PbGeO4 (Pnc2)

PbGeO4 was modelled from PbO2 (Pbcn) by replacing 50% of the Pb by Ge in an ordered pattern.

Method
The geometry is from r2SCAN (VASP, 520 eV cutoff) under symmetry constraints. Single-point runs followed with the hybrid HSE06 (VASP). Values from PBEsol (VASP) follow a separate relaxation.

Computing times, on virtual CPUs of a shared Intel Xeon server
Method | k-points | One run
r2SCAN (VASP) | 5×4×5 | 5.1 min on 1 CPU
PBEsol (VASP) | 5×4×5 | 2.1 min on 1 CPU
SCAN (VASP) | 5×4×5 | 3.8 min on 1 CPU
TM (VASP) | 5×4×5 | 2.4 min on 2 CPUs
PBEsol0 (VASP) | 3×2×3 | 4.1 min on 12 CPUs
HSE06 (VASP) | 3×2×3 | 4.5 min on 12 CPUs
One run is the wall time to compute the 12-atom cell from scratch, at fixed geometry with those k-points, plus any analysis of its bands, orbitals and charges, which differs between methods.

Spin-orbit coupling is left out of the properties listed below, though the crystal holds Pb.

Structure
data_PbGeO4
_symmetry_space_group_name_H-M 'Pnc2'
_symmetry_Int_Tables_number 30
_cell_length_a 5.104
_cell_length_b 4.745
_cell_length_c 5.66
_cell_angle_alpha 90
_cell_angle_beta 90
_cell_angle_gamma 90
loop_
_atom_site_label
_atom_site_fract_x
_atom_site_fract_y
_atom_site_fract_z
O1 0.2986 0.1981 0.1106
O2 0.1556 0.7526 0.3951
Ge1 0 0 0.1769
Pb1 0.5 0 0.8118

Properties
Property | Method and value
Band gap (eV) | r2SCAN gives 0.49, HSE06 gives 1.45, PBEsol gives 0.14
Formation energy (eV/atom) | r2SCAN gives −1.335, PBEsol gives −1.270
Volume per atom (Å³) | r2SCAN gives 11.42, PBEsol gives 11.47
Bulk modulus (GPa) | r2SCAN gives 159
Harmonic-mean electron mass (m_e) | r2SCAN gives 0.138
Shear modulus (GPa) | r2SCAN gives 33

In r2SCAN the gap is indirect; the valence edge is mainly O p; the conduction edge is mainly O p, Pb s and O s. The hybrid PBEsol0 in the program VASP disagrees on the band gap, giving 2.06 eV. The machine-learned potential MACE-MPA-0 disagrees on the bulk modulus, giving 107 GPa.

Stability
At 0 K, PBEsol finds almost no stiffness against one strain, though PBEsol in the program GPAW finds no imaginary vibration at the zone centre. Local-orbital BLYP+D3(BJ) in the program SIESTA relaxes the crystal into a higher symmetry, or very nearly so. Its r2SCAN energy of mixing from PbO2 and GeO2 in the Pbcn structure is +78 meV/atom.